Relaxed structures: Ti2Pd

In Ti2Pd, every Pd atom was replaced by Li, Ag or Cd. Each began in the structure of Ti2Pd, and the atoms and the lattice relaxed within its symmetry.

Ti2Li (I4/mmm), relaxed in LDA (VASP):
{"group": "I4/mmm", "cell": {"a": 2.7, "c": 13.944}, "sites": [["Li", "2a", 0, 0, 0], ["Ti", "4e", 0, 0, 0.3184]]}

Ti2Cd (I4/mmm), held on the lattice of Ti2Pd, relaxed in PBEsol (our DFT code):
{"group": "I4/mmm", "cell": {"a": 3.089, "c": 9.778}, "sites": [["Cd", "2a", 0, 0, 0], ["Ti", "4e", 0, 0, 0.3277]]}

Ti2Cd (I4/mmm), held on the lattice of Ti2Pd, relaxed in LDA (VASP):
{"group": "I4/mmm", "cell": {"a": 3.064, "c": 9.646}, "sites": [["Cd", "2a", 0, 0, 0], ["Ti", "4e", 0, 0, 0.3271]]}

Ti2Cd (I4/mmm), held on the lattice of Ti2Pd, relaxed in r2SCAN (our DFT code):
{"group": "I4/mmm", "cell": {"a": 3.104, "c": 9.919}, "sites": [["Cd", "2a", 0, 0, 0], ["Ti", "4e", 0, 0, 0.3281]]}
